Relaxed structures from a DFT study of P on O's site in ZnInGaO4 (R3m)

They can include metastable forms and reference structures, such as a clean host or a free molecule. Learned potentials proposed many of the starting structures, and made any amorphous part.

A periodic cell (Ga25In25O99PZn25, atomic moments summing to 0.7 μB), relaxed in r2SCAN:
175
Lattice="-8.2766 -4.7785 8.5883 0 9.557 8.5883 -8.2766 4.7785 -8.5883" pbc="T T T"
Ga -10.163 3.687 -6.076
Ga -6.386 3.688 -6.079
P -8.275 4.779 -6.126
Ga -8.274 6.959 -6.076
O -10.004 3.779 -4.071
O -6.547 3.78 -4.072
O -8.275 6.775 -4.071
In -13.249 1.907 -3.048
In -9.945 1.899 -3.017
In -6.607 1.899 -3.019
In -3.302 1.907 -3.048
In -11.603 4.772 -3.018
In -8.275 4.778 -3.037
In -4.948 4.772 -3.019
In -9.934 7.663 -3.018
In -6.616 7.664 -3.018
In -8.275 10.521 -3.048
O -11.612 2.851 -1.957
O -8.276 2.87 -1.979
O -4.939 2.852 -1.958
O -9.927 5.732 -1.979
O -6.623 5.733 -1.979
O -8.275 8.631 -1.957
Zn -11.595 2.862 0.003
Zn -8.275 2.87 -0.014
Zn -4.956 2.862 0.002
Zn -9.928 5.732 -0.014
Zn -6.623 5.732 -0.014
Zn -8.275 8.611 0.003
O -13.254 1.903 0.568
O -9.93 1.911 0.552
O -6.621 1.911 0.553
O -3.296 1.903 0.568
O -11.586 4.779 0.552
O -8.276 4.778 0.553
O -4.965 4.779 0.553
O -9.931 7.644 0.552
O -6.619 7.644 0.552
O -8.275 10.527 0.568
Ga -11.515 -0.971 2.523
Ga -8.274 -0.962 2.525
Ga -5.034 -0.971 2.523
O -13.136 -0.01 2.5
O -9.901 0.011 2.507
O -6.647 0.011 2.508
O -3.414 -0.011 2.498
Ga -13.244 1.909 2.529
Ga -9.927 1.917 2.522
Ga -6.622 1.917 2.522
Ga -3.305 1.909 2.529
O -11.584 2.867 2.504
O -8.274 2.871 2.505
O -4.965 2.867 2.505
O -14.852 2.962 2.498
O -1.697 2.963 2.498
Ga -14.873 4.846 2.523
Ga -11.578 4.777 2.522
Ga -8.275 4.778 2.523
Ga -4.971 4.777 2.522
Ga -1.676 4.846 2.523
O -9.926 5.731 2.505
O -6.624 5.731 2.505
O -13.216 5.752 2.507
O -3.333 5.752 2.508
Ga -13.246 7.648 2.525
Ga -9.926 7.639 2.522
Ga -6.624 7.639 2.522
Ga -3.304 7.648 2.525
O -11.589 8.57 2.507
O -8.275 8.599 2.504
O -4.96 8.57 2.507
Ga -11.632 10.458 2.523
Ga -8.275 10.516 2.529
Ga -4.917 10.459 2.523
O -9.991 11.382 2.498
O -6.559 11.382 2.5
O -11.562 -0.964 4.476
O -8.275 -0.964 4.475
O -4.988 -0.964 4.477
O -13.255 1.904 4.47
O -9.93 1.914 4.469
O -6.621 1.913 4.47
O -3.295 1.903 4.47
O -14.892 4.803 4.476
O -11.584 4.778 4.469
O -8.276 4.778 4.473
O -4.967 4.778 4.47
O -1.659 4.803 4.477
O -13.248 7.649 4.475
O -9.929 7.644 4.469
O -6.622 7.643 4.469
O -3.303 7.649 4.475
O -11.605 10.496 4.476
O -8.276 10.528 4.47
O -4.946 10.496 4.476
In -9.924 0.002 5.543
In -6.626 0.001 5.543
In -11.586 2.867 5.532
In -8.275 2.87 5.545
In -4.965 2.867 5.531
In -13.237 5.739 5.543
In -9.928 5.732 5.545
In -6.623 5.732 5.545
In -3.314 5.738 5.543
In -11.588 8.594 5.543
In -8.276 8.6 5.532
In -4.963 8.594 5.543
In -8.275 -2.865 5.567
In -14.894 8.599 5.566
In -1.656 8.599 5.567
O -9.938 -1.904 6.6
O -6.613 -1.904 6.6
O -11.583 0.963 6.601
O -8.275 0.961 6.601
O -4.967 0.963 6.602
O -13.233 3.821 6.602
O -9.932 3.822 6.602
O -6.619 3.821 6.602
O -3.318 3.82 6.602
O -14.893 6.68 6.6
O -11.582 6.687 6.601
O -8.276 6.691 6.602
O -4.97 6.686 6.601
O -1.657 6.679 6.6
O -9.925 9.549 6.602
O -6.626 9.55 6.601
O -13.231 9.559 6.6
O -3.32 9.558 6.6
Zn -9.956 -1.869 8.56
Zn -6.594 -1.87 8.56
Zn -11.596 0.968 8.568
Zn -8.275 0.973 8.568
Zn -4.954 0.969 8.569
Zn -13.234 3.806 8.569
Zn -9.929 3.823 8.569
Zn -6.622 3.824 8.569
Zn -3.316 3.806 8.569
Zn -14.873 6.646 8.56
Zn -1.677 6.646 8.56
Zn -11.57 6.68 8.568
Zn -8.275 6.687 8.569
Zn -4.98 6.68 8.568
Zn -13.192 9.558 8.559
Zn -9.912 9.559 8.57
Zn -6.636 9.559 8.568
Zn -3.358 9.557 8.56
O -8.275 -2.77 9.056
O -9.936 0.045 9.134
O -6.613 0.044 9.134
O -11.578 2.87 9.14
O -8.275 2.879 9.142
O -4.973 2.872 9.139
O -13.206 5.706 9.134
O -9.919 5.727 9.142
O -6.63 5.728 9.142
O -3.345 5.706 9.134
O -14.811 8.551 9.057
O -11.544 8.584 9.134
O -8.274 8.591 9.14
O -5.006 8.583 9.134
O -1.739 8.552 9.056
O -8.274 0.978 11.1
Ga -8.275 2.882 11.116
O -9.931 3.822 11.094
O -6.618 3.822 11.094
Ga -9.917 5.726 11.116
Ga -6.633 5.726 11.116
O -11.565 6.678 11.099
O -8.274 6.69 11.094
O -4.983 6.677 11.1
O -8.276 2.885 13.07
O -9.915 5.725 13.07
O -6.636 5.725 13.07
O -8.275 4.778 15.222
Zn -8.276 4.778 17.166

A periodic cell (Ga9In9O35PZn9, charge +1), relaxed in r2SCAN:
63
Lattice="-4.966 -8.6013 0 4.966 -8.6013 0 -1.6553 -4.7785 8.5883" pbc="T T T"
Zn -3.328 -11.407 0.087
Zn -1.732 -8.635 0.092
Zn -0.013 -5.738 0.113
O -0.112 -15.171 0.417
O 3.146 -9.53 0.416
O -1.656 -12.397 0.534
O 1.639 -12.422 0.52
O -0.032 -9.581 0.536
O -3.809 -9.269 0.522
O -1.702 -6.715 0.567
O 1.673 -6.706 0.564
O -0.01 -3.783 0.566
P -4.505 -8.872 1.996
Ga 0.041 -15.267 2.434
O -3.201 -11.504 2.405
Ga 3.309 -9.612 2.431
O -1.575 -8.689 2.413
O -1.623 -14.356 2.548
O 1.682 -14.316 2.505
Ga -1.597 -12.487 2.515
Ga 1.655 -12.429 2.481
O 0.006 -11.477 2.516
O 3.302 -11.508 2.508
Ga 0.08 -9.583 2.517
O 1.687 -8.629 2.545
Ga -1.658 -6.735 2.534
Ga 1.681 -6.711 2.513
O 0.002 -5.742 2.475
Ga 0.03 -3.807 2.533
Ga -2.932 -9.784 3.098
O -1.551 -18.113 4.411
O 0.006 -15.412 4.412
O 1.634 -12.421 4.419
O -3.325 -15.291 4.456
O -4.863 -12.403 4.459
O -1.701 -12.405 4.494
O -0.045 -9.538 4.496
O -1.629 -6.8 4.461
O -3.192 -9.637 4.847
In 1.637 -14.37 5.393
In 3.324 -11.445 5.389
In -1.655 -14.365 5.484
In 0.004 -11.479 5.505
In 1.677 -8.599 5.483
In 0.003 -5.743 5.501
In 0.011 -17.216 5.671
In -3.282 -11.558 5.815
In -1.574 -8.594 5.811
O -1.692 -4.762 6.407
O -0.006 -13.411 6.514
O 1.673 -10.503 6.512
O -1.667 -16.247 6.581
O -5.016 -10.56 6.629
O -3.301 -7.589 6.629
O -3.34 -13.481 6.703
O -1.564 -10.572 6.747
O 0.064 -7.583 6.701
Zn 2.838 -13.111 8.214
Zn -1.666 -16.248 8.536
Zn -0.141 -13.352 8.466
Zn 1.555 -10.416 8.463
Zn -0.036 -19.117 8.583
Zn 1.632 -16.225 8.582

A periodic cell (Ga9In9O35PZn9, charge +5), relaxed in r2SCAN:
63
Lattice="-4.966 -8.6013 0 4.966 -8.6013 0 -1.6553 -4.7785 8.5883" pbc="T T T"
Zn -0.048 -11.474 0.018
Zn -1.146 -8.51 0.017
Zn 3.12 -5.7 0.005
O 3.534 -9.425 0.115
Zn -3.069 -5.47 0.113
Zn -1.616 -2.87 0.051
O -1.671 -12.42 0.548
O 1.653 -12.271 0.593
O 0.204 -9.629 0.621
O -1.645 -6.722 0.554
O 1.567 -6.714 0.611
O -0.037 -3.884 0.61
O -0.214 -15.886 0.88
O -3.913 -9.377 0.856
P -0.415 -17.426 1.087
O 1.611 -14.302 2.282
O -1.615 -8.676 2.338
O -1.686 -14.31 2.413
O -3.298 -11.486 2.404
Ga -1.663 -12.426 2.539
O 3.302 -11.391 2.466
O 1.751 -8.643 2.496
Ga -1.691 -6.729 2.534
Ga 1.645 -12.361 2.56
O -0.031 -11.478 2.6
Ga 0.091 -9.586 2.591
Ga 1.634 -6.724 2.564
Ga -0.022 -3.838 2.553
Ga -0.029 -15.028 2.709
Ga -3.094 -9.698 2.694
O -0.043 -5.769 2.667
Ga 3.303 -9.573 2.893
O -1.817 -6.78 4.437
O -0.01 -15.415 4.476
O -3.277 -15.334 4.501
O -1.742 -12.489 4.493
O 1.643 -12.511 4.473
O -4.97 -12.359 4.467
O -3.45 -9.531 4.481
O -0.009 -9.517 4.513
O -1.609 -18.161 4.696
In -0.06 -5.802 5.287
In -3.336 -11.494 5.543
In -0.043 -11.497 5.491
In 3.224 -11.519 5.549
In -1.697 -14.365 5.583
In -1.68 -8.604 5.617
In 1.651 -14.366 5.682
In 1.601 -8.598 5.707
In -0.032 -17.225 5.782
O -0.055 -13.404 6.59
O -1.716 -10.534 6.579
O -1.546 -4.799 6.552
O -1.693 -16.22 6.666
O 1.601 -10.572 6.663
O -3.338 -7.692 6.683
O -0.061 -7.575 6.655
O -3.492 -13.37 6.772
O -5.026 -10.733 6.839
Zn -5.173 -12.725 7.754
Zn 0.035 -13.324 8.535
Zn -1.647 -10.505 8.526
Zn -0.059 -7.766 8.583

A periodic cell (Ga9In9O35PZn9, charge +5), relaxed in HSE06:
63
Lattice="-4.966 -8.6013 0 4.966 -8.6013 0 -1.6553 -4.7785 8.5883" pbc="T T T"
Zn 0.025 -11.451 0.002
Zn -1.195 -8.407 0.019
Zn -1.621 -2.858 0.018
O 3.566 -9.341 0.083
Zn -3.12 -5.576 0.051
Zn 1.736 -3.343 0.063
O -1.504 -12.549 0.592
O 1.684 -12.324 0.584
O 0.163 -9.581 0.595
O 1.62 -6.682 0.61
O -1.581 -6.635 0.589
O -0.024 -3.867 0.592
O -0.294 -15.787 0.938
O -3.975 -9.309 0.952
P -0.461 -17.323 1.118
O 1.597 -14.284 2.305
O -3.224 -11.46 2.309
O -1.618 -8.659 2.318
O 3.311 -11.331 2.397
Ga 1.675 -12.337 2.54
O 1.716 -8.61 2.505
Ga -1.706 -6.706 2.49
Ga 1.659 -6.696 2.542
Ga -0.005 -3.734 2.498
O -1.695 -14.272 2.576
Ga -1.619 -12.405 2.594
O -0.001 -11.432 2.646
Ga 0.075 -9.544 2.584
Ga -0.03 -14.992 2.748
Ga -3.075 -9.685 2.715
O -0.027 -5.7 2.673
Ga 3.266 -9.541 2.91
O -4.926 -12.219 4.398
O -1.8 -6.788 4.38
O -0.001 -15.371 4.506
O -3.304 -15.315 4.499
O -1.749 -12.412 4.544
O 1.708 -12.436 4.468
O -3.416 -9.506 4.478
O -0.001 -9.442 4.544
O -1.634 -18.122 4.696
In -0.08 -5.665 4.917
In -0.008 -11.447 5.473
In -1.711 -14.315 5.601
In 1.656 -14.317 5.621
In 3.303 -11.47 5.649
In -1.671 -8.56 5.621
In -3.347 -11.452 5.653
In 1.612 -8.549 5.712
In -0.014 -17.178 5.754
O -1.485 -4.857 6.387
O -0.03 -13.353 6.559
O -1.673 -10.479 6.587
O -3.303 -7.62 6.648
O -1.691 -16.177 6.65
O -4.985 -10.523 6.734
O 1.622 -10.534 6.652
O -3.473 -13.409 6.773
O -0.047 -7.49 6.799
Zn -5.165 -14.208 7.573
Zn 0.019 -13.311 8.507
Zn -1.618 -10.496 8.524
Zn 1.609 -10.59 8.581

A periodic cell (Ga9In9O35PZn9, charge +4, net moment 1 μB), relaxed in HSE06:
63
Lattice="-4.966 -8.6013 0 4.966 -8.6013 0 -1.6553 -4.7785 8.5883" pbc="T T T"
O -0.012 -15.492 0.005
Zn -0.018 -11.413 0.032
Zn -3.272 -5.751 0.039
Zn 1.783 -3.31 0.055
Zn -1.745 -3.184 0.133
O -1.524 -12.536 0.613
O 1.536 -12.49 0.593
O 0.008 -9.518 0.567
O -1.638 -6.66 0.624
O 1.641 -6.651 0.623
O 0.019 -3.869 0.587
O -3.769 -9.053 0.704
O 3.713 -9.03 0.684
P -0.028 -16.696 0.965
O -3.242 -11.451 2.346
O 3.261 -11.446 2.302
O -1.716 -8.668 2.431
O -1.598 -14.369 2.516
O 1.581 -14.351 2.494
O 1.71 -8.65 2.472
Ga 0.011 -3.788 2.55
Ga -1.605 -12.452 2.592
Ga 1.6 -12.422 2.562
O -0.013 -11.429 2.586
Ga -0.001 -9.536 2.554
Ga -1.674 -6.714 2.554
Ga 1.68 -6.707 2.567
Ga -3.288 -9.639 2.749
O 0.007 -5.719 2.672
Ga -0.01 -15.275 2.827
Ga 3.289 -9.639 2.766
O -4.959 -12.254 4.446
O -3.266 -15.314 4.514
O -1.69 -12.433 4.516
O 1.691 -12.36 4.476
O 0.001 -9.448 4.512
O -1.712 -6.75 4.463
O -1.604 -18.132 4.598
O 0.01 -15.373 4.642
O -3.367 -9.467 4.594
In 0.023 -5.653 5.26
In 1.637 -14.255 5.482
In -0.011 -11.428 5.506
In -3.308 -11.454 5.634
In -1.647 -8.578 5.589
In 1.653 -8.563 5.597
In -1.684 -14.29 5.69
In 3.317 -11.453 5.703
In -0.006 -17.183 5.778
O -1.597 -4.857 6.449
O -3.392 -13.372 6.639
O 0.025 -13.338 6.631
O -1.649 -10.478 6.614
O 1.606 -10.459 6.599
O -1.69 -16.212 6.67
O -4.93 -10.482 6.681
O -0.129 -7.474 6.797
O -3.146 -7.447 6.853
Zn -1.533 -6.286 7.706
Zn 1.597 -10.546 8.543
Zn -3.255 -13.296 8.584
Zn -0.054 -13.281 8.582
Zn -1.656 -10.565 8.562

A periodic cell (Ga9In9O35PZn9, charge +3), relaxed in HSE06:
63
Lattice="-4.966 -8.6013 0 4.966 -8.6013 0 -1.6553 -4.7785 8.5883" pbc="T T T"
Zn -0.018 -11.487 0.035
Zn 3.306 -5.826 0.001
Zn -1.25 -8.412 0.096
Zn -3.247 -5.676 0.117
Zn -1.668 -2.907 0.067
Zn 1.716 -3.185 0.157
O -0.287 -15.856 0.475
O -1.566 -12.563 0.644
O 1.63 -12.377 0.591
O 0.122 -9.612 0.599
O 1.636 -6.66 0.63
O -1.578 -6.606 0.58
O -0.021 -3.855 0.612
O -4.127 -9.461 0.692
P 4.414 -8.736 0.83
O 1.624 -14.298 2.345
O -1.64 -8.638 2.301
O -3.224 -11.291 2.359
O 3.288 -11.328 2.384
O 1.657 -8.6 2.508
Ga -1.694 -6.693 2.496
Ga 1.767 -6.684 2.549
Ga 0.052 -3.642 2.504
O -1.482 -14.44 2.577
Ga -1.628 -12.465 2.613
Ga 1.649 -12.385 2.565
Ga 0.012 -9.559 2.594
O -0.011 -11.45 2.67
O 0.022 -5.673 2.667
Ga 3.283 -9.479 2.758
Ga -3.356 -9.297 2.792
Ga 0.221 -15.48 2.891
O -4.914 -12.191 4.402
O -1.784 -6.8 4.401
O -3.283 -15.291 4.512
O -1.774 -12.445 4.533
O 1.71 -12.425 4.5
O -0.004 -9.44 4.546
O -1.578 -18.067 4.585
O 0.044 -15.272 4.733
O -3.329 -9.54 4.651
In -0.083 -5.651 4.851
In -0.004 -11.435 5.465
In -1.684 -14.312 5.623
In 3.312 -11.426 5.605
In -3.324 -11.438 5.678
In -1.64 -8.564 5.676
In 1.629 -8.547 5.68
In 0.015 -17.179 5.79
In 1.666 -14.292 5.763
O -1.446 -4.829 6.327
O -0.072 -13.266 6.597
O -1.617 -10.506 6.628
O 1.651 -10.493 6.627
O -1.707 -16.205 6.682
O -3.261 -7.651 6.712
O -3.422 -13.382 6.795
O -5.014 -10.533 6.762
O -0.002 -7.506 6.806
Zn -5.102 -14.188 7.479
O 1.755 -14.18 8.437
Zn -0.06 -13.283 8.536
Zn -1.6 -10.475 8.561

A periodic cell (Ga9In9O35PZn9, charge +2, net moment 1 μB), relaxed in HSE06:
63
Lattice="-4.966 -8.6013 0 4.966 -8.6013 0 -1.6553 -4.7785 8.5883" pbc="T T T"
Zn -3.222 -5.84 0.062
Zn -1.52 -2.893 0.062
O 1.655 -12.424 0.193
Zn -0.127 -11.396 0.21
O -0.01 -15.342 0.366
O -3.249 -9.594 0.399
O 3.35 -9.526 0.368
O 1.663 -6.696 0.522
O -1.722 -12.477 0.6
O 0.012 -9.474 0.601
O -1.574 -6.746 0.577
O 0.087 -3.867 0.578
Ga 0.089 -15.35 2.235
Ga 3.408 -9.606 2.237
Ga -3.298 -9.565 2.287
O 1.669 -14.258 2.383
O 0.043 -11.494 2.422
O 3.251 -11.518 2.385
O -1.563 -14.381 2.522
Ga -1.652 -12.478 2.544
Ga 0.048 -9.534 2.544
O 1.742 -8.66 2.523
Ga -1.634 -6.723 2.516
Ga 1.716 -6.726 2.503
Ga 0.039 -3.825 2.516
Ga 1.656 -12.424 2.634
O -3.253 -11.441 2.619
O -1.651 -8.666 2.619
O 0.04 -5.758 2.564
P -0.287 -17.034 3.81
O -3.901 -9.213 4.187
O -5.013 -12.362 4.44
O -1.734 -6.68 4.439
O -3.288 -15.305 4.459
O -1.625 -12.446 4.482
O 1.67 -12.433 4.528
O 0.034 -9.572 4.481
O -1.348 -17.841 4.842
O -0.121 -15.714 4.844
In -0.004 -5.732 5.432
In -3.336 -11.507 5.469
In -0.001 -11.468 5.527
In -1.637 -8.56 5.467
In 1.664 -14.368 5.596
In -1.711 -14.347 5.577
In 3.343 -11.46 5.597
In 1.637 -8.547 5.577
O -3.353 -13.355 6.531
O -0.011 -13.42 6.538
O -1.755 -10.454 6.468
O 1.684 -10.484 6.537
O -0.044 -7.621 6.53
O -1.625 -4.796 6.507
In -0.107 -17.142 6.608
O -4.886 -10.637 6.658
O -3.165 -7.652 6.658
O -1.921 -16.093 6.841
Zn -1.578 -4.824 8.421
Zn -3.253 -13.379 8.476
Zn -0.017 -13.364 8.521
Zn -1.638 -10.524 8.526
Zn 1.631 -10.507 8.52
Zn 0.026 -7.697 8.475

A periodic cell (Ga9In9O35PZn9, charge +1), relaxed in HSE06:
63
Lattice="-4.966 -8.6013 0 4.966 -8.6013 0 -1.6553 -4.7785 8.5883" pbc="T T T"
Zn -1.626 -14.404 0.043
Zn 1.729 -8.595 0.044
Zn -0.023 -11.456 0.097
O -3.155 -9.647 0.121
Zn -3.32 -5.777 0.066
Zn -1.623 -2.839 0.066
O 1.665 -12.43 0.503
O 0.015 -15.397 0.624
O -1.654 -12.478 0.576
O 0.046 -9.533 0.576
O 3.41 -9.519 0.625
O -1.636 -6.727 0.574
O 1.629 -6.676 0.593
O 0.041 -3.823 0.574
Ga -2.951 -9.764 1.906
O -1.617 -14.362 2.546
O 1.681 -14.295 2.496
Ga 1.661 -12.428 2.542
O -3.207 -11.506 2.54
O 0.022 -11.481 2.459
O 3.288 -11.511 2.497
O -1.571 -8.672 2.541
O 1.697 -8.622 2.546
Ga -1.652 -6.718 2.522
Ga 1.658 -6.692 2.545
O -0.008 -5.729 2.548
Ga 0.026 -3.811 2.522
Ga 0.055 -15.238 2.635
Ga -1.606 -12.479 2.556
Ga 0.072 -9.573 2.556
Ga 3.292 -9.631 2.636
P -4.542 -8.846 3.037
O -3.331 -15.28 4.476
O -4.992 -12.365 4.453
O -1.659 -12.372 4.493
O 1.611 -12.399 4.499
O -0.047 -9.58 4.493
O -3.804 -9.271 4.458
O -1.72 -6.696 4.452
O -1.736 -18.149 4.633
O -0.048 -15.227 4.633
In -3.385 -11.435 5.491
In -1.721 -8.554 5.489
In -0.026 -5.719 5.488
In -1.692 -14.284 5.554
In 1.609 -14.296 5.582
In -0.04 -11.446 5.598
In 3.253 -11.448 5.582
In 1.592 -8.596 5.554
In -0.144 -17.119 5.983
O -3.34 -13.317 6.507
O -1.808 -10.425 6.536
O -0.069 -7.651 6.507
O -1.665 -4.772 6.551
O -1.82 -16.151 6.712
O -0.036 -13.321 6.67
O -4.994 -10.54 6.671
O 1.586 -10.51 6.67
O -3.3 -7.607 6.671
Zn -3.122 -13.316 8.409
Zn 0.038 -7.842 8.409
Zn -1.611 -4.805 8.487
Zn -1.673 -10.504 8.565

A periodic cell (Ga9In9O35PZn9, net moment 1 μB), relaxed in HSE06:
63
Lattice="-4.966 -8.6013 0 4.966 -8.6013 0 -1.6553 -4.7785 8.5883" pbc="T T T"
Zn 0 -5.735 0.011
O 0.004 -15.215 0.474
O -1.643 -12.412 0.546
O 1.641 -12.416 0.544
O -3.236 -9.601 0.476
O -0.005 -9.575 0.547
O 3.246 -9.6 0.475
O -1.66 -6.695 0.571
O 1.657 -6.692 0.587
O 0.002 -3.817 0.57
P 0 -17.201 2.477
Ga 0.005 -15.038 2.526
O -1.683 -14.273 2.513
O 1.694 -14.274 2.509
Ga -1.64 -12.415 2.524
Ga 1.647 -12.419 2.536
O -3.274 -11.531 2.516
O 0.007 -11.472 2.522
O 3.277 -11.532 2.508
Ga -3.092 -9.683 2.515
Ga 3.096 -9.687 2.527
Ga 0 -9.574 2.524
O -1.582 -8.601 2.516
O 1.588 -8.608 2.514
Ga -1.654 -6.689 2.534
Ga 1.655 -6.69 2.534
O 0 -5.733 2.522
Ga 0.001 -3.824 2.534
O -1.717 -18.202 4.524
O -3.3 -15.297 4.468
O 0.007 -15.216 4.524
O -4.973 -12.415 4.476
O -1.641 -12.413 4.486
O 1.65 -12.42 4.501
O -3.243 -9.596 4.514
O -0.003 -9.575 4.485
O -1.667 -6.689 4.475
In 0 -17.202 5.542
In 0 -5.734 5.518
In -1.657 -14.323 5.558
In 1.654 -14.324 5.586
In -3.299 -11.472 5.558
In -0.005 -11.465 5.562
In 3.301 -11.472 5.587
In -1.646 -8.609 5.558
In 1.644 -8.606 5.558
O -1.654 -16.247 6.582
O -3.317 -13.377 6.578
O -0.014 -13.357 6.614
O -4.954 -10.502 6.584
O -1.649 -10.515 6.638
O 1.629 -10.51 6.615
O -3.313 -7.659 6.584
O -0.005 -7.64 6.578
O -1.644 -4.784 6.608
Zn -1.653 -16.249 8.546
Zn -3.287 -13.37 8.545
Zn -4.945 -10.491 8.55
Zn -3.319 -7.676 8.55
Zn 0.003 -7.672 8.545
Zn -0.026 -13.369 8.566
Zn 1.632 -10.496 8.567
Zn -1.65 -4.782 8.554

A periodic cell (Ga9In9O35PZn9, charge -1), relaxed in HSE06:
63
Lattice="-4.966 -8.6013 0 4.966 -8.6013 0 -1.6553 -4.7785 8.5883" pbc="T T T"
Zn 1.63 -8.585 0.011
Zn 0.006 -5.738 0.017
Zn 3.285 -5.722 0.012
Zn 0.003 -17.206 0.052
O 0.017 -15.236 0.483
O -1.621 -12.397 0.532
O 1.631 -12.411 0.534
O -3.26 -9.587 0.492
O -0.007 -9.601 0.531
O 3.267 -9.601 0.481
O -1.665 -6.685 0.544
O -0.009 -3.817 0.544
O 1.647 -6.685 0.599
O -1.574 -8.587 2.447
Ga 0.012 -15.069 2.496
O -1.688 -14.273 2.457
O 1.707 -14.273 2.464
Ga -1.638 -12.415 2.532
Ga 1.651 -12.421 2.547
O -3.281 -11.546 2.45
O 0.01 -11.473 2.542
O 3.283 -11.545 2.463
Ga -3.117 -9.668 2.494
Ga 3.123 -9.679 2.493
Ga 0.001 -9.575 2.531
O 1.585 -8.603 2.457
Ga -1.658 -6.686 2.527
Ga 1.654 -6.688 2.54
O -0.008 -5.729 2.517
Ga -0.004 -3.821 2.527
P 0 -17.204 2.908
O -3.307 -15.293 4.464
O 0.011 -14.959 4.503
O -4.97 -12.416 4.474
O -1.65 -12.42 4.482
O 1.657 -12.425 4.503
O -3.01 -9.729 4.483
O 3.027 -9.733 4.5
O -0.002 -9.563 4.481
O -1.664 -6.691 4.474
In -0.001 -17.2 5.384
In -0.007 -5.729 5.513
In -1.652 -14.305 5.575
In 1.653 -14.306 5.613
In -3.286 -11.478 5.577
In -0.003 -11.465 5.553
In 3.284 -11.48 5.613
In -1.633 -8.616 5.577
In 1.631 -8.619 5.573
O -1.625 -16.264 6.53
O -4.955 -10.461 6.542
O -3.346 -7.679 6.543
O -3.324 -13.384 6.593
O -0.001 -7.63 6.592
O -1.638 -4.787 6.637
O -0.017 -13.322 6.662
O -1.622 -10.53 6.668
O 1.599 -10.525 6.663
Zn -1.64 -16.256 8.497
Zn -4.95 -10.477 8.522
Zn -3.334 -7.679 8.523
Zn -3.29 -13.374 8.57
Zn 0.006 -7.667 8.569

A periodic cell (Ga9In9O35PZn9, charge +5), relaxed in DD-RSH-CAM:
63
Lattice="-4.966 -8.6013 0 4.966 -8.6013 0 -1.6553 -4.7785 8.5883" pbc="T T T"
Zn 0.027 -11.448 0.004
Zn -1.205 -8.406 0.022
Zn -3.101 -5.567 0.036
Zn -1.617 -2.859 0.004
O 3.58 -9.338 0.102
Zn 1.732 -3.324 0.07
O -1.512 -12.546 0.596
O 1.691 -12.325 0.586
O 0.167 -9.57 0.598
O 1.623 -6.687 0.627
O -1.58 -6.629 0.603
O -0.025 -3.863 0.606
O -0.309 -15.813 0.99
O -3.976 -9.308 0.957
P -0.451 -17.341 1.133
O 1.592 -14.279 2.323
O -3.218 -11.462 2.321
O -1.611 -8.664 2.323
O 3.3 -11.344 2.419
Ga 1.668 -12.341 2.539
O 1.714 -8.614 2.521
Ga -1.711 -6.709 2.49
Ga 1.664 -6.7 2.549
Ga -0.005 -3.73 2.499
O -1.698 -14.266 2.577
Ga -1.617 -12.405 2.595
O -0.003 -11.432 2.613
Ga 0.075 -9.547 2.582
Ga -3.065 -9.69 2.714
O -0.024 -5.702 2.667
Ga -0.037 -14.984 2.756
Ga 3.251 -9.559 2.914
O -4.917 -12.219 4.389
O -1.794 -6.795 4.37
O -0.001 -15.361 4.512
O -3.306 -15.308 4.506
O -1.743 -12.41 4.548
O 1.694 -12.429 4.469
O -3.406 -9.505 4.476
O -0.003 -9.446 4.546
O -1.635 -18.125 4.697
In -0.083 -5.661 4.892
In -0.009 -11.444 5.485
In -1.714 -14.313 5.608
In 1.655 -14.318 5.605
In 3.304 -11.47 5.638
In -3.345 -11.449 5.646
In -1.669 -8.561 5.619
In -0.012 -17.176 5.743
In 1.612 -8.549 5.71
O -1.484 -4.859 6.344
O -0.028 -13.356 6.549
O -1.691 -16.178 6.639
O -1.677 -10.477 6.587
O 1.628 -10.536 6.647
O -3.301 -7.618 6.631
O -4.978 -10.52 6.713
O -3.477 -13.402 6.773
O -0.049 -7.495 6.797
Zn -5.188 -14.205 7.548
Zn 0.031 -13.314 8.502
Zn -1.617 -10.494 8.535
Zn 1.602 -10.587 8.586

A periodic cell (Ga9In9O35PZn9, charge +4, net moment 1 μB), relaxed in DD-RSH-CAM:
63
Lattice="-4.966 -8.6013 0 4.966 -8.6013 0 -1.6553 -4.7785 8.5883" pbc="T T T"
O -0.011 -15.507 0.03
Zn -0.017 -11.428 0.031
Zn -3.278 -5.758 0.025
Zn 1.773 -3.301 0.063
Zn -1.737 -3.191 0.132
O -1.534 -12.541 0.62
O 1.544 -12.498 0.598
O 0.006 -9.521 0.573
O -1.643 -6.659 0.634
O 1.647 -6.652 0.631
O 0.018 -3.868 0.607
O -3.777 -9.047 0.716
O 3.721 -9.023 0.698
P -0.026 -16.706 0.978
O 3.251 -11.451 2.316
O -3.233 -11.45 2.361
O -1.708 -8.669 2.437
O -1.599 -14.365 2.533
O 1.579 -14.349 2.506
O 1.701 -8.65 2.476
Ga -1.605 -12.451 2.595
Ga 1.596 -12.426 2.561
O -0.013 -11.431 2.567
Ga -0.002 -9.54 2.555
Ga -1.676 -6.713 2.559
Ga 1.679 -6.704 2.569
Ga 0.013 -3.785 2.553
O 0.007 -5.719 2.66
Ga -0.011 -15.263 2.837
Ga -3.267 -9.643 2.761
Ga 3.265 -9.647 2.765
O -4.953 -12.261 4.442
O -3.273 -15.317 4.514
O -1.682 -12.429 4.52
O 1.679 -12.363 4.474
O -0.001 -9.45 4.517
O -1.707 -6.752 4.46
O -1.612 -18.137 4.59
O 0.013 -15.371 4.648
O -3.357 -9.466 4.601
In 0.025 -5.653 5.251
In 1.637 -14.254 5.473
In -0.007 -11.424 5.51
In -3.308 -11.452 5.629
In -1.641 -8.572 5.596
In 1.657 -8.567 5.59
In -1.686 -14.297 5.687
In 3.314 -11.452 5.682
In -0.015 -17.189 5.758
O -1.597 -4.849 6.416
O -3.383 -13.365 6.625
O 0.019 -13.337 6.617
O -1.651 -10.479 6.612
O 1.612 -10.46 6.588
O -1.688 -16.218 6.657
O -4.936 -10.481 6.661
O -0.14 -7.464 6.8
O -3.13 -7.433 6.849
Zn -1.539 -6.26 7.689
Zn 1.608 -10.551 8.537
Zn -3.249 -13.291 8.583
Zn -0.061 -13.276 8.578
Zn -1.655 -10.561 8.575
